Relaxed structures: Ru

One point defect at a time was put into pure Ru: Ru vacancy; Ru interstitial; N interstitial. The perfect cell has 27 atoms. Its lattice was held, and the atoms relaxed.

A neutral N interstitial in Ru (Fm-3m), 27-atom cell, relaxed in PBEsol (Quantum ESPRESSO):
{"group": "Fm-3m", "cell": {"a": 11.299}, "sites": [["N", "4b", 0, 0, 0.5], ["Ru", "4a", 0, 0, 0], ["Ru", "24e", 0, 0, 0.3243], ["Ru", "32f", 0.1681, 0.1681, 0.3319], ["Ru", "48h", 0, 0.1673, 0.1673]]}
